Relaxed structures: Cu2HgSnSe4

In Cu2HgSnSe4, one Se atom in 16 was replaced by Te or I. All runs used one cell of 32 atoms, in which the atoms and the lattice relaxed.

Cu2HgSnSe4 (I-42m), relaxed in r2SCAN+D3(BJ):
{"group": "I-42m", "cell": {"a": 5.836, "c": 11.397}, "sites": [["Cu", "4d", 0, 0.5, 0.25], ["Hg", "2a", 0, 0, 0], ["Se", "8i", 0.2428, 0.2428, 0.358], ["Sn", "2b", 0, 0, 0.5]]}

Cu2HgSnSe4 (I-42m), relaxed in HSEsol:
{"group": "I-42m", "cell": {"a": 5.803, "c": 11.376}, "sites": [["Cu", "4d", 0, 0.5, 0.25], ["Hg", "2a", 0, 0, 0], ["Se", "8i", 0.2424, 0.2424, 0.3606], ["Sn", "2b", 0, 0, 0.5]]}

Te substituting for Se in Cu2HgSnSe4 (I-42m), 1 in 16, relaxed in r2SCAN:
32
Lattice="-5.8909 -5.8909 0 -5.8964 5.8964 0.0084 0.011 -5.9019 -11.5311" pbc="T T T"
Sn -2.983 -8.799 -11.458
Sn -2.929 -2.962 -11.523
Hg -5.884 -0.007 -11.521
Hg -5.861 -5.921 -11.436
Se -7.417 -7.436 -9.862
Se -10.298 -4.371 -9.858
Se -4.345 -4.364 -9.862
Se -7.411 -1.483 -9.858
Cu -8.851 -5.898 -8.655
Cu -5.883 -2.93 -8.655
Cu -5.901 -8.846 -8.608
Cu -2.935 -5.881 -8.608
Se -4.468 -7.314 -7.397
Se -7.317 -4.465 -7.448
Se -1.431 -4.459 -7.354
Se -4.463 -1.428 -7.388
Sn -5.909 -5.873 -5.794
Hg -8.824 -2.958 -5.821
Sn -5.886 -0.004 -5.756
Hg -2.955 -2.935 -5.743
Se -7.304 -1.482 -4.162
Se -4.408 1.413 -4.162
Se -4.481 -4.475 -4.149
Se -1.416 -1.41 -4.149
Cu -8.895 -0.098 -2.987
Cu -5.792 3.004 -2.987
Cu -5.874 -2.954 -2.853
Cu -2.937 -0.017 -2.853
Te -7.387 1.496 -1.678
Se -7.406 -4.376 -1.627
Se -10.267 -1.515 -1.614
Se -4.386 -1.505 -1.601

Te substituting for Se in Cu2HgSnSe4 (I-42m), 1 in 16, relaxed in PBEsol:
32
Lattice="-5.848 -5.848 0 -5.8417 5.8417 0.0076 0.0044 -5.8523 -11.4565" pbc="T T T"
Hg -0.001 -5.847 -11.451
Sn -2.909 -2.939 -11.45
Sn -2.968 -8.728 -11.384
Hg -5.815 -5.881 -11.361
Se -7.351 -7.368 -9.781
Se -10.23 -4.358 -9.778
Se -4.328 -4.345 -9.781
Se -7.338 -1.466 -9.778
Cu -5.86 -8.777 -8.55
Cu -8.784 -5.858 -8.597
Cu -2.919 -5.836 -8.55
Cu -5.838 -2.912 -8.597
Se -4.425 -7.271 -7.368
Se -7.275 -4.421 -7.423
Se -4.415 -1.433 -7.361
Se -1.439 -4.409 -7.33
Sn -5.868 -5.828 -5.757
Hg -8.753 -2.943 -5.778
Hg -2.934 -2.914 -5.704
Sn -5.84 -0.008 -5.72
Se -4.435 -4.431 -4.104
Se -7.255 -1.491 -4.116
Se -1.417 -1.413 -4.104
Se -4.357 1.407 -4.116
Cu -8.823 -0.109 -2.968
Cu -5.739 2.975 -2.968
Cu -5.825 -2.936 -2.834
Cu -2.912 -0.023 -2.834
Te -7.315 1.467 -1.687
Se -7.337 -4.359 -1.641
Se -10.2 -1.496 -1.62
Se -4.364 -1.484 -1.613

Te substituting for Se in Cu2HgSnSe4 (I-42m), 1 in 16, relaxed in r2SCAN+D3(BJ):
32
Lattice="-5.8566 -5.8566 0 -5.862 5.862 0.0076 0.0102 -5.8668 -11.4588" pbc="T T T"
Sn -2.912 -2.944 -11.453
Sn -2.966 -8.747 -11.387
Hg -5.828 -5.885 -11.359
Hg -5.851 -0.006 -11.449
Se -7.375 -7.393 -9.797
Se -10.242 -4.346 -9.794
Se -4.321 -4.339 -9.797
Se -7.367 -1.471 -9.794
Cu -5.868 -8.795 -8.551
Cu -8.802 -5.864 -8.603
Cu -2.918 -5.845 -8.551
Cu -5.85 -2.911 -8.603
Se -4.442 -7.271 -7.353
Se -7.276 -4.437 -7.409
Se -1.427 -4.43 -7.307
Se -4.437 -1.42 -7.344
Sn -5.877 -5.836 -5.759
Hg -8.773 -2.94 -5.789
Hg -2.942 -2.915 -5.705
Sn -5.853 -0.004 -5.719
Se -4.454 -4.448 -4.12
Se -7.261 -1.48 -4.135
Se -1.408 -1.402 -4.12
Se -4.377 1.404 -4.135
Cu -8.842 -0.101 -2.973
Cu -5.755 2.985 -2.973
Cu -5.837 -2.937 -2.834
Cu -2.919 -0.02 -2.834
Te -7.342 1.486 -1.672
Se -7.361 -4.352 -1.62
Se -10.209 -1.504 -1.606
Se -4.364 -1.493 -1.592

Te substituting for Se in Cu2HgSnSe4 (I-42m), 1 in 16, relaxed in HSEsol:
32
Lattice="-5.8277 -5.8277 0 -5.8313 5.8313 0.0106 0.0122 -5.8399 -11.4241" pbc="T T T"
Sn -2.941 -8.714 -11.358
Hg 0.01 -5.838 -11.417
Sn -2.896 -2.932 -11.41
Hg -5.795 -5.861 -11.34
Se -7.336 -7.358 -9.797
Se -10.184 -4.323 -9.791
Se -4.298 -4.32 -9.797
Se -7.332 -1.471 -9.791
Cu -8.757 -5.838 -8.575
Cu -5.817 -2.899 -8.575
Cu -5.837 -8.752 -8.527
Cu -2.904 -5.819 -8.527
Se -7.234 -4.422 -7.354
Se -4.421 -7.235 -7.299
Se -1.413 -4.415 -7.259
Se -4.413 -1.415 -7.288
Hg -8.724 -2.931 -5.766
Sn -5.845 -5.81 -5.738
Hg -2.919 -2.908 -5.688
Sn -5.82 -0.008 -5.699
Se -4.434 -4.428 -4.135
Se -7.222 -1.466 -4.148
Se -1.4 -1.394 -4.135
Se -4.362 1.395 -4.148
Cu -8.801 -0.103 -2.957
Cu -5.724 2.974 -2.957
Cu -5.809 -2.921 -2.825
Cu -2.907 -0.019 -2.825
Te -7.309 1.481 -1.652
Se -7.33 -4.325 -1.581
Se -10.155 -1.5 -1.56
Se -4.337 -1.49 -1.555

Te substituting for Se in Cu2HgSnSe4 (I-42m), 1 in 16, relaxed in HSE06:
32
Lattice="-5.9055 -5.9055 0 -5.9088 5.9088 0.0107 0.0122 -5.9177 -11.5695" pbc="T T T"
Hg 0.01 -5.915 -11.562
Sn -2.936 -2.97 -11.552
Sn -2.981 -8.83 -11.503
Hg -5.876 -5.935 -11.494
Se -7.437 -7.46 -9.936
Se -10.312 -4.376 -9.928
Se -4.351 -4.374 -9.936
Se -7.435 -1.499 -9.928
Cu -8.871 -5.916 -8.682
Cu -5.895 -2.94 -8.682
Cu -5.914 -8.868 -8.638
Cu -2.943 -5.897 -8.638
Se -4.484 -7.327 -7.38
Se -7.324 -4.487 -7.429
Se -4.477 -1.428 -7.368
Se -1.424 -4.481 -7.342
Sn -5.92 -5.891 -5.81
Hg -8.841 -2.97 -5.835
Hg -2.956 -2.949 -5.764
Sn -5.897 -0.008 -5.773
Se -4.498 -4.492 -4.201
Se -7.314 -1.475 -4.212
Se -1.413 -1.407 -4.201
Se -4.43 1.409 -4.212
Cu -8.919 -0.102 -2.991
Cu -5.804 3.014 -2.991
Cu -5.889 -2.96 -2.862
Cu -2.946 -0.017 -2.862
Te -7.413 1.507 -1.664
Se -7.435 -4.376 -1.586
Se -10.284 -1.527 -1.567
Se -4.389 -1.517 -1.562

I substituting for Se in Cu2HgSnSe4 (I-42m), 1 in 16, relaxed in r2SCAN:
32
Lattice="-5.9037 -5.9037 0 -5.9085 5.9085 0.0315 0.0336 -5.9373 -11.6359" pbc="T T T"
Hg 0.024 -5.927 -11.599
Sn -2.975 -8.832 -11.479
Hg -5.579 -6.228 -11.357
Se -7.465 -7.434 -9.942
Se -10.373 -4.417 -9.855
Se -4.373 -4.342 -9.942
Se -7.39 -1.434 -9.855
Cu -5.947 -8.86 -8.679
Cu -8.891 -5.907 -8.681
Cu -2.947 -5.86 -8.679
Cu -5.901 -2.917 -8.681
Se -4.48 -7.327 -7.481
Se -7.312 -4.496 -7.506
Se -1.449 -4.454 -7.407
Se -4.445 -1.459 -7.413
Hg -8.836 -2.971 -5.919
Sn -5.905 -5.903 -5.835
Hg -2.944 -2.96 -5.762
Sn -5.893 -0.011 -5.808
Se -4.497 -4.48 -4.174
Se -7.323 -1.518 -4.233
Se -1.424 -1.407 -4.174
Se -4.386 1.419 -4.233
Cu -8.981 -0.206 -3.121
Cu -5.698 3.077 -3.121
Cu -5.911 -2.964 -2.876
Cu -2.939 0.008 -2.876
Se -4.384 -1.52 -1.69
I -7.304 1.4 -1.711
Se -7.42 -4.388 -1.633
Se -10.312 -1.495 -1.606
Sn -8.856 -2.951 -0.009

I substituting for Se in Cu2HgSnSe4 (I-42m), 1 in 16, relaxed in PBEsol:
32
Lattice="-5.8555 -5.8555 0 -5.8571 5.8571 0.0249 0.0254 -5.8809 -11.5432" pbc="T T T"
Hg 0.015 -5.871 -11.522
Sn -2.979 -8.732 -11.383
Hg -5.561 -6.15 -11.294
Se -7.39 -7.36 -9.845
Se -10.298 -4.399 -9.773
Se -4.351 -4.321 -9.845
Se -7.312 -1.413 -9.773
Cu -5.895 -8.782 -8.616
Cu -8.811 -5.859 -8.617
Cu -2.929 -5.816 -8.616
Cu -5.852 -2.9 -8.617
Se -7.266 -4.445 -7.461
Se -4.425 -7.286 -7.44
Se -1.45 -4.405 -7.376
Se -4.398 -1.457 -7.381
Hg -8.762 -2.949 -5.857
Sn -5.853 -5.858 -5.79
Sn -5.847 -0.009 -5.769
Hg -2.92 -2.936 -5.727
Se -7.276 -1.507 -4.178
Se -4.348 1.421 -4.178
Se -4.447 -4.424 -4.126
Se -1.432 -1.408 -4.126
Cu -8.891 -0.174 -3.074
Cu -5.682 3.036 -3.074
Cu -5.866 -2.94 -2.863
Cu -2.915 0.01 -2.863
Se -4.362 -1.493 -1.704
I -7.249 1.393 -1.695
Se -7.343 -4.368 -1.647
Se -10.237 -1.474 -1.62
Sn -8.781 -2.93 -0.01

I substituting for Se in Cu2HgSnSe4 (I-42m), 1 in 16, relaxed in r2SCAN+D3(BJ):
32
Lattice="-5.8649 -5.8649 0 -5.8728 5.8728 0.0381 0.0415 -5.9064 -11.5695" pbc="T T T"
Hg -5.833 -0.031 -11.495
Sn -2.932 -8.798 -11.423
Hg -5.526 -6.204 -11.284
Se -7.421 -7.38 -9.881
Se -4.349 -4.309 -9.881
Se -10.311 -4.38 -9.791
Se -7.35 -1.419 -9.791
Cu -5.913 -8.795 -8.627
Cu -8.838 -5.865 -8.63
Cu -2.934 -5.817 -8.627
Cu -5.865 -2.892 -8.63
Se -7.258 -4.472 -7.468
Se -4.446 -7.283 -7.439
Se -1.439 -4.426 -7.365
Se -4.411 -1.454 -7.367
Hg -8.771 -2.959 -5.892
Sn -5.862 -5.868 -5.796
Sn -5.852 -0.013 -5.77
Hg -2.921 -2.944 -5.723
Se -7.275 -1.517 -4.205
Se -4.348 1.41 -4.205
Se -4.463 -4.449 -4.141
Se -1.415 -1.402 -4.141
Cu -8.911 -0.2 -3.094
Cu -5.665 3.046 -3.094
Cu -5.871 -2.947 -2.856
Cu -2.918 0.006 -2.856
Se -4.35 -1.515 -1.678
I -7.236 1.372 -1.703
Se -7.367 -4.363 -1.621
Se -10.246 -1.483 -1.593
Sn -8.797 -2.933 -0.006

I substituting for Se in Cu2HgSnSe4 (I-42m), 1 in 16, relaxed in HSE06:
32
Lattice="-5.9389 -5.9389 0 -5.9406 5.9406 0.0188 0.0197 -5.9586 -11.6206" pbc="T T T"
Hg -0.004 -5.935 -11.617
Sn -3.043 -8.835 -11.454
Hg -5.665 -6.213 -11.333
Se -7.509 -7.493 -9.967
Se -4.385 -4.369 -9.967
Se -10.418 -4.451 -9.919
Se -7.427 -1.459 -9.919
Cu -5.965 -8.92 -8.671
Cu -8.932 -5.939 -8.676
Cu -2.958 -5.913 -8.671
Cu -5.938 -2.945 -8.676
Se -7.36 -4.517 -7.453
Se -4.511 -7.367 -7.432
Se -1.448 -4.491 -7.376
Se -4.488 -1.451 -7.388
Hg -8.894 -2.983 -5.882
Sn -5.944 -5.934 -5.836
Hg -2.967 -2.972 -5.784
Sn -5.932 -0.007 -5.812
Se -7.353 -1.5 -4.252
Se -4.439 1.414 -4.252
Se -4.53 -4.506 -4.219
Se -1.433 -1.409 -4.219
Cu -9.041 -0.196 -3.128
Cu -5.743 3.102 -3.128
Cu -5.942 -2.981 -2.881
Cu -2.957 0.003 -2.881
Se -7.475 -4.403 -1.61
Se -10.366 -1.511 -1.578
Se -4.415 -1.524 -1.634
I -7.402 1.464 -1.641
Sn -8.909 -2.969 -0.014
